Relaxed structures: LiNbO3

The outermost plane of O on both faces of a (10-11) film of LiNbO3 was replaced by S or Se. The film has 20 atoms in its cell. They relaxed, at the in-plane lattice that an earlier step gave it.

A (10-11) film of LiNbO3, about 9 Å thick, relaxed in PBE:
20
Lattice="5.6898 0 0 -2.4178 4.6549 0 0 0 21.125" pbc="T T F"
O 1.081 2.878 6.546
Li 1.105 0.974 7.168
O 3.635 3.374 7.592
Nb 1.675 3.892 7.866
O 2.701 0.554 8.211
O -0.474 1.039 8.297
Nb 3.861 2.141 8.989
O 1.822 2.813 9.4
Li 1.484 0.702 10.019
O -1.017 3.22 10.341
O 3.435 0.991 10.784
Li 0.934 3.509 11.106
O 0.596 1.398 11.725
Nb 4.247 2.07 12.136
O 2.892 3.172 12.828
O -0.283 3.658 12.914
Nb 0.743 0.319 13.259
O 4.472 0.838 13.533
Li 1.313 3.237 13.957
O 1.337 1.333 14.579

A (10-11) film of LiNbO3, about 9 Å thick, with S for the outermost O, relaxed in PBE:
20
Lattice="5.6898 0 0 -2.4178 4.6549 0 0 0 21.0333" pbc="T T F"
S 0.964 3.009 5.895
Li 1.13 0.623 7.081
O 3.642 3.421 7.566
Nb 1.672 3.957 7.778
O -0.541 1.059 8.153
O 2.672 0.528 8.254
Nb 3.814 2.152 8.935
O 1.787 2.796 9.272
Li 1.519 0.695 10.031
O -1.023 3.206 10.278
O 3.441 1.005 10.755
Li 0.899 3.516 11.002
O 0.631 1.415 11.761
Nb 4.293 2.059 12.098
O -0.254 3.683 12.779
O 2.959 3.152 12.881
Nb 0.746 0.255 13.255
O 4.466 0.79 13.467
Li 1.288 3.588 13.952
S 1.454 1.202 15.138

A (10-11) film of LiNbO3, about 9 Å thick, with Se for the outermost O, relaxed in PBE:
20
Lattice="5.6898 0 0 -2.4178 4.6549 0 0 0 21.0333" pbc="T T F"
Se 0.939 3.049 5.728
Li 1.153 0.565 7.054
O 3.644 3.42 7.565
Nb 1.676 3.973 7.772
O -0.549 1.061 8.138
O 2.668 0.523 8.267
Nb 3.806 2.153 8.935
O 1.784 2.796 9.259
Li 1.52 0.691 10.037
O -1.024 3.205 10.274
O 3.442 1.006 10.759
Li 0.898 3.52 10.996
O 0.634 1.415 11.774
Nb 4.302 2.058 12.098
O -0.25 3.688 12.766
O 2.966 3.15 12.895
Nb 0.742 0.238 13.261
O 4.464 0.791 13.468
Li 1.264 3.646 13.979
Se 1.479 1.162 15.305
